Relaxed structures: TiCoNiZn

In TiCoNiZn, a fraction x of the Ti atoms was replaced by Zr. Every composition used one cell of 16 atoms with 4 of these sites, and the atoms and the lattice relaxed.

TiCoNiZn (I-4m2), relaxed in r2SCAN (VASP):
{"group": "I-4m2", "cell": {"a": 3.906, "c": 6.332}, "sites": [["Co", "2c", 0, 0.5, 0.25], ["Ni", "2d", 0, 0.5, 0.75], ["Ti", "2a", 0, 0, 0], ["Zn", "2b", 0, 0, 0.5]]}

TiCoNiZn (I-4m2), relaxed in PBEsol (VASP):
{"group": "I-4m2", "cell": {"a": 3.855, "c": 6.402}, "sites": [["Co", "2d", 0, 0.5, 0.75], ["Ni", "2c", 0, 0.5, 0.25], ["Ti", "2a", 0, 0, 0], ["Zn", "2b", 0, 0, 0.5]]}

ZrTi3Co4Ni4Zn4 (I222), relaxed in PBEsol (VASP):
{"group": "I222", "cell": {"a": 5.54, "b": 6.388, "c": 11.092}, "sites": [["Co", "8k", 0.2438, 0.2425, 0.3717], ["Ni", "8k", 0.2452, 0.2426, 0.6277], ["Ti", "2c", 0, 0, 0.5], ["Ti", "4j", 0, 0.5, 0.2514], ["Zn", "2b", 0, 0.5, 0.5], ["Zn", "2d", 0, 0.5, 0], ["Zn", "4i", 0, 0, 0.2489], ["Zr", "2a", 0, 0, 0]]}

ZrTiCo2Ni2Zn2 (P-4m2), relaxed in r2SCAN (VASP) (doubtful: the cells may differ in a second way, such as a distortion that only some of them made, so their differences needn't come from the stated change):
{"group": "P-4m2", "cell": {"a": 3.997, "c": 6.436}, "sites": [["Co", "2g", 0, 0.5, 0.2351], ["Ni", "2g", 0, 0.5, 0.7645], ["Ti", "1a", 0, 0, 0], ["Zn", "1b", 0.5, 0.5, 0], ["Zn", "1d", 0, 0, 0.5], ["Zr", "1c", 0.5, 0.5, 0.5]]}

ZrTiCo2Ni2Zn2 (P-4m2), relaxed in PBEsol (VASP) (doubtful: the cells may differ in a second way, such as a distortion that only some of them made, so their differences needn't come from the stated change):
{"group": "P-4m2", "cell": {"a": 3.946, "c": 6.495}, "sites": [["Co", "2g", 0, 0.5, 0.2357], ["Ni", "2g", 0, 0.5, 0.7639], ["Ti", "1a", 0, 0, 0], ["Zn", "1b", 0.5, 0.5, 0], ["Zn", "1d", 0, 0, 0.5], ["Zr", "1c", 0.5, 0.5, 0.5]]}

Zr3TiCo4Ni4Zn4 (I-42m), relaxed in PBEsol (VASP) (doubtful: the cells may differ in a second way, such as a distortion that only some of them made, so their differences needn't come from the stated change):
{"group": "I-42m", "cell": {"a": 5.676, "c": 12.928}, "sites": [["Co", "8i", 0.2365, 0.2365, 0.3787], ["Ni", "8i", 0.239, 0.239, 0.6215], ["Ti", "2b", 0, 0, 0.5], ["Zn", "4c", 0, 0.5, 0], ["Zn", "4e", 0, 0, 0.241], ["Zr", "2a", 0, 0, 0], ["Zr", "4d", 0, 0.5, 0.25]]}

ZrCoNiZn (I-4m2), relaxed in r2SCAN (VASP) (doubtful: the cells may differ in a second way, such as a distortion that only some of them made, so their differences needn't come from the stated change):
{"group": "I-4m2", "cell": {"a": 4.165, "c": 6.283}, "sites": [["Co", "2d", 0, 0.5, 0.75], ["Ni", "2c", 0, 0.5, 0.25], ["Zn", "2b", 0, 0, 0.5], ["Zr", "2a", 0, 0, 0]]}

ZrCoNiZn (started in I-4m2), relaxed in PBEsol (VASP) (doubtful: the cells may differ in a second way, such as a distortion that only some of them made, so their differences needn't come from the stated change):
{"group": "F222", "cell": {"a": 5.866, "b": 5.868, "c": 6.228}, "sites": [["Co", "4d", 0.25, 0.25, 0.75], ["Ni", "4c", 0.25, 0.25, 0.25], ["Zn", "4b", 0, 0, 0.5], ["Zr", "4a", 0, 0, 0]]}
